Trigonal Ni3Sn2Te2 from first principles

Ni3Sn2Te2 was built from Ni3Sn2S2 (R-3m) by replacing S by Te.

Method
PBEsol: plane-wave DFT, gave the structure
PET-MAD-S 1.6: machine-learned potential, relaxed for itself
r2SCAN: meta-GGA DFT, relaxed for itself

Computing times, on virtual CPUs of a shared Intel Xeon (Granite Rapids) server
Method | k-points | One run
PBEsol | 9×9×9 | 1.9 min on 1 CPU
r2SCAN | 9×9×9 | 2.9 min on 1 CPU
PET-MAD-S 1.6 | n/a | under 1 s on 1 CPU
One run is the wall time to compute the 7-atom cell from scratch, at fixed geometry with those k-points, plus any analysis of its bands, orbitals and charges, which differs between methods.

The density of states is a broadened average over interpolated bands, and can be 20% or more from the value at the Fermi level itself. The properties listed below are for a state with no moment on Ni.

Structure
data_Ni3Sn2Te2
_symmetry_space_group_name_H-M 'R-3m'
_symmetry_Int_Tables_number 166
_cell_length_a 5.473
_cell_length_b 5.473
_cell_length_c 15.071
_cell_angle_alpha 90
_cell_angle_beta 90
_cell_angle_gamma 120
loop_
_atom_site_label
_atom_site_fract_x
_atom_site_fract_y
_atom_site_fract_z
Te1 0 0 0.2088
Ni1 0 0.5 0
Sn1 0 0 0
Sn2 0 0 0.5

Stability
At 0 K, PBEsol finds it unstable, with imaginary vibration at the zone centre (down to 49i cm⁻¹).

Properties
Property | Method and value
Formation energy (eV/atom) | PBEsol gives −0.148, r2SCAN gives −0.044
Volume per atom (Å³) | PBEsol gives 18.62, PET-MAD-S 1.6 gives 19.37, r2SCAN gives 19.33
Bulk modulus (GPa) | PBEsol gives 80, PET-MAD-S 1.6 gives 69
Density of states at E_F (states/eV per atom) | PBEsol gives 0.68, r2SCAN gives 0.64
Shear modulus (GPa) | PBEsol gives 36, PET-MAD-S 1.6 gives 26
Debye temperature from elasticity (K) | PBEsol gives 256, PET-MAD-S 1.6 gives 220
Highest phonon at Γ (cm⁻¹) | PBEsol gives 288, PET-MAD-S 1.6 gives 281

It has no band gap in PBEsol.